Relaxed structures: Zr2Ir3CuSi4

In Zr2Ir3CuSi4, every Zr atom was replaced by Ti or Hf. Each began in the structure of Zr2Ir3CuSi4, and the atoms and the lattice relaxed within its symmetry.

Zr2Ir3CuSi4 (P-4m2), relaxed in PBEsol (our DFT code):
{"group": "P-4m2", "cell": {"a": 3.932, "c": 9.927}, "sites": [["Cu", "1b", 0.5, 0.5, 0], ["Ir", "1a", 0, 0, 0], ["Ir", "2g", 0, 0.5, 0.6324], ["Si", "1c", 0.5, 0.5, 0.5], ["Si", "1d", 0, 0, 0.5], ["Si", "2g", 0, 0.5, 0.8646], ["Zr", "2g", 0, 0.5, 0.2429]]}

Zr2Ir3CuSi4 (P-4m2), relaxed in optB86b-vdW (VASP):
{"group": "P-4m2", "cell": {"a": 3.951, "c": 10.02}, "sites": [["Cu", "1b", 0.5, 0.5, 0], ["Ir", "1a", 0, 0, 0], ["Ir", "2g", 0, 0.5, 0.6328], ["Si", "1c", 0.5, 0.5, 0.5], ["Si", "1d", 0, 0, 0.5], ["Si", "2g", 0, 0.5, 0.8642], ["Zr", "2g", 0, 0.5, 0.2413]]}

Zr2Ir3CuSi4 (P-4m2), relaxed in OFR2 (VASP):
{"group": "P-4m2", "cell": {"a": 3.896, "c": 10.161}, "sites": [["Cu", "1b", 0.5, 0.5, 0], ["Ir", "1a", 0, 0, 0], ["Ir", "2g", 0, 0.5, 0.6351], ["Si", "1c", 0.5, 0.5, 0.5], ["Si", "1d", 0, 0, 0.5], ["Si", "2g", 0, 0.5, 0.8634], ["Zr", "2g", 0, 0.5, 0.2342]]}

Zr2Ir3CuSi4 (P-4m2), relaxed in HSEsol (our DFT code):
{"group": "P-4m2", "cell": {"a": 3.934, "c": 9.803}, "sites": [["Cu", "1b", 0.5, 0.5, 0], ["Ir", "1a", 0, 0, 0], ["Ir", "2g", 0, 0.5, 0.631], ["Si", "1c", 0.5, 0.5, 0.5], ["Si", "1d", 0, 0, 0.5], ["Si", "2g", 0, 0.5, 0.8646], ["Zr", "2g", 0, 0.5, 0.2441]]}

Zr2Ir3CuSi4 (P-4m2), relaxed in HSE06 (our DFT code):
{"group": "P-4m2", "cell": {"a": 3.96, "c": 9.845}, "sites": [["Cu", "1b", 0.5, 0.5, 0], ["Ir", "1a", 0, 0, 0], ["Ir", "2g", 0, 0.5, 0.6305], ["Si", "1c", 0.5, 0.5, 0.5], ["Si", "1d", 0, 0, 0.5], ["Si", "2g", 0, 0.5, 0.8643], ["Zr", "2g", 0, 0.5, 0.2445]]}

Ti2Ir3CuSi4 (P-4m2), unstable to distortion according to a learned potential, relaxed in PBEsol (our DFT code):
{"group": "P-4m2", "cell": {"a": 3.674, "c": 10.778}, "sites": [["Cu", "1b", 0.5, 0.5, 0], ["Ir", "1a", 0, 0, 0], ["Ir", "2g", 0, 0.5, 0.6408], ["Si", "1c", 0.5, 0.5, 0.5], ["Si", "1d", 0, 0, 0.5], ["Si", "2g", 0, 0.5, 0.8566], ["Ti", "2g", 0, 0.5, 0.2115]]}

Ti2Ir3CuSi4 (P-4m2), unstable to distortion according to a learned potential, relaxed in optB86b-vdW (VASP):
{"group": "P-4m2", "cell": {"a": 3.702, "c": 10.83}, "sites": [["Cu", "1b", 0.5, 0.5, 0], ["Ir", "1a", 0, 0, 0], ["Ir", "2g", 0, 0.5, 0.6407], ["Si", "1c", 0.5, 0.5, 0.5], ["Si", "1d", 0, 0, 0.5], ["Si", "2g", 0, 0.5, 0.8566], ["Ti", "2g", 0, 0.5, 0.2119]]}

Ti2Ir3CuSi4 (P-4m2), unstable to distortion according to a learned potential, relaxed in OFR2 (VASP):
{"group": "P-4m2", "cell": {"a": 3.688, "c": 10.767}, "sites": [["Cu", "1b", 0.5, 0.5, 0], ["Ir", "1a", 0, 0, 0], ["Ir", "2g", 0, 0.5, 0.6406], ["Si", "1c", 0.5, 0.5, 0.5], ["Si", "1d", 0, 0, 0.5], ["Si", "2g", 0, 0.5, 0.8566], ["Ti", "2g", 0, 0.5, 0.211]]}

Ti2Ir3CuSi4 (P-4m2), unstable to distortion according to a learned potential, relaxed in HSEsol (our DFT code):
{"group": "P-4m2", "cell": {"a": 3.642, "c": 10.797}, "sites": [["Cu", "1b", 0.5, 0.5, 0], ["Ir", "1a", 0, 0, 0], ["Ir", "2g", 0, 0.5, 0.6399], ["Si", "1c", 0.5, 0.5, 0.5], ["Si", "1d", 0, 0, 0.5], ["Si", "2g", 0, 0.5, 0.8551], ["Ti", "2g", 0, 0.5, 0.2094]]}

Ti2Ir3CuSi4 (P-4m2), unstable to distortion according to a learned potential, relaxed in HSE06 (our DFT code):
{"group": "P-4m2", "cell": {"a": 3.667, "c": 10.854}, "sites": [["Cu", "1b", 0.5, 0.5, 0], ["Ir", "1a", 0, 0, 0], ["Ir", "2g", 0, 0.5, 0.6393], ["Si", "1c", 0.5, 0.5, 0.5], ["Si", "1d", 0, 0, 0.5], ["Si", "2g", 0, 0.5, 0.8547], ["Ti", "2g", 0, 0.5, 0.2091]]}

Hf2Ir3CuSi4 (P-4m2), unstable to distortion according to a learned potential, relaxed in PBEsol (our DFT code):
{"group": "P-4m2", "cell": {"a": 3.787, "c": 10.546}, "sites": [["Cu", "1b", 0.5, 0.5, 0], ["Hf", "2g", 0, 0.5, 0.2266], ["Ir", "1a", 0, 0, 0], ["Ir", "2g", 0, 0.5, 0.64], ["Si", "1c", 0.5, 0.5, 0.5], ["Si", "1d", 0, 0, 0.5], ["Si", "2g", 0, 0.5, 0.8609]]}

Hf2Ir3CuSi4 (P-4m2), unstable to distortion according to a learned potential, relaxed in optB86b-vdW (VASP):
{"group": "P-4m2", "cell": {"a": 3.808, "c": 10.612}, "sites": [["Cu", "1b", 0.5, 0.5, 0], ["Hf", "2g", 0, 0.5, 0.2263], ["Ir", "1a", 0, 0, 0], ["Ir", "2g", 0, 0.5, 0.6403], ["Si", "1c", 0.5, 0.5, 0.5], ["Si", "1d", 0, 0, 0.5], ["Si", "2g", 0, 0.5, 0.8607]]}

Hf2Ir3CuSi4 (P-4m2), unstable to distortion according to a learned potential, relaxed in OFR2 (VASP):
{"group": "P-4m2", "cell": {"a": 3.781, "c": 10.6}, "sites": [["Cu", "1b", 0.5, 0.5, 0], ["Hf", "2g", 0, 0.5, 0.2238], ["Ir", "1a", 0, 0, 0], ["Ir", "2g", 0, 0.5, 0.6404], ["Si", "1c", 0.5, 0.5, 0.5], ["Si", "1d", 0, 0, 0.5], ["Si", "2g", 0, 0.5, 0.8602]]}

Hf2Ir3CuSi4 (P-4m2), unstable to distortion according to a learned potential, relaxed in HSEsol (our DFT code):
{"group": "P-4m2", "cell": {"a": 3.836, "c": 10.203}, "sites": [["Cu", "1b", 0.5, 0.5, 0], ["Hf", "2g", 0, 0.5, 0.2323], ["Ir", "1a", 0, 0, 0], ["Ir", "2g", 0, 0.5, 0.6368], ["Si", "1c", 0.5, 0.5, 0.5], ["Si", "1d", 0, 0, 0.5], ["Si", "2g", 0, 0.5, 0.8626]]}

Hf2Ir3CuSi4 (P-4m2), unstable to distortion according to a learned potential, relaxed in HSE06 (our DFT code):
{"group": "P-4m2", "cell": {"a": 3.867, "c": 10.226}, "sites": [["Cu", "1b", 0.5, 0.5, 0], ["Hf", "2g", 0, 0.5, 0.2329], ["Ir", "1a", 0, 0, 0], ["Ir", "2g", 0, 0.5, 0.636], ["Si", "1c", 0.5, 0.5, 0.5], ["Si", "1d", 0, 0, 0.5], ["Si", "2g", 0, 0.5, 0.8623]]}

Ti2Ir3CuSi4 (P-4m2), held on the lattice of Zr2Ir3CuSi4, relaxed in r2SCAN (our DFT code):
{"group": "P-4m2", "cell": {"a": 3.925, "c": 10.072}, "sites": [["Cu", "1b", 0.5, 0.5, 0], ["Ir", "1a", 0, 0, 0], ["Ir", "2g", 0, 0.5, 0.635], ["Si", "1c", 0.5, 0.5, 0.5], ["Si", "1d", 0, 0, 0.5], ["Si", "2g", 0, 0.5, 0.8629], ["Ti", "2g", 0, 0.5, 0.2226]]}

Ti2Ir3CuSi4 (P-4m2), held on the lattice of Zr2Ir3CuSi4, relaxed in PBEsol (our DFT code):
{"group": "P-4m2", "cell": {"a": 3.933, "c": 9.925}, "sites": [["Cu", "1b", 0.5, 0.5, 0], ["Ir", "1a", 0, 0, 0], ["Ir", "2g", 0, 0.5, 0.6343], ["Si", "1c", 0.5, 0.5, 0.5], ["Si", "1d", 0, 0, 0.5], ["Si", "2g", 0, 0.5, 0.8643], ["Ti", "2g", 0, 0.5, 0.2314]]}

Ti2Ir3CuSi4 (P-4m2), held on the lattice of Zr2Ir3CuSi4, relaxed in optB86b-vdW (VASP):
{"group": "P-4m2", "cell": {"a": 3.952, "c": 10.019}, "sites": [["Cu", "1b", 0.5, 0.5, 0], ["Ir", "1a", 0, 0, 0], ["Ir", "2g", 0, 0.5, 0.6347], ["Si", "1c", 0.5, 0.5, 0.5], ["Si", "1d", 0, 0, 0.5], ["Si", "2g", 0, 0.5, 0.8639], ["Ti", "2g", 0, 0.5, 0.2293]]}

Ti2Ir3CuSi4 (P-4m2), held on the lattice of Zr2Ir3CuSi4, relaxed in OFR2 (VASP):
{"group": "P-4m2", "cell": {"a": 3.896, "c": 10.162}, "sites": [["Cu", "1b", 0.5, 0.5, 0], ["Ir", "1a", 0, 0, 0], ["Ir", "2g", 0, 0.5, 0.6362], ["Si", "1c", 0.5, 0.5, 0.5], ["Si", "1d", 0, 0, 0.5], ["Si", "2g", 0, 0.5, 0.8622], ["Ti", "2g", 0, 0.5, 0.2187]]}

Ti2Ir3CuSi4 (P-4m2), held on the lattice of Zr2Ir3CuSi4, relaxed in HSEsol (our DFT code):
{"group": "P-4m2", "cell": {"a": 3.935, "c": 9.8}, "sites": [["Cu", "1b", 0.5, 0.5, 0], ["Ir", "1a", 0, 0, 0], ["Ir", "2g", 0, 0.5, 0.6333], ["Si", "1c", 0.5, 0.5, 0.5], ["Si", "1d", 0, 0, 0.5], ["Si", "2g", 0, 0.5, 0.8642], ["Ti", "2g", 0, 0.5, 0.2316]]}

Ti2Ir3CuSi4 (P-4m2), held on the lattice of Zr2Ir3CuSi4, relaxed in HSE06 (our DFT code):
{"group": "P-4m2", "cell": {"a": 3.961, "c": 9.845}, "sites": [["Cu", "1b", 0.5, 0.5, 0], ["Ir", "1a", 0, 0, 0], ["Ir", "2g", 0, 0.5, 0.6328], ["Si", "1c", 0.5, 0.5, 0.5], ["Si", "1d", 0, 0, 0.5], ["Si", "2g", 0, 0.5, 0.864], ["Ti", "2g", 0, 0.5, 0.233]]}
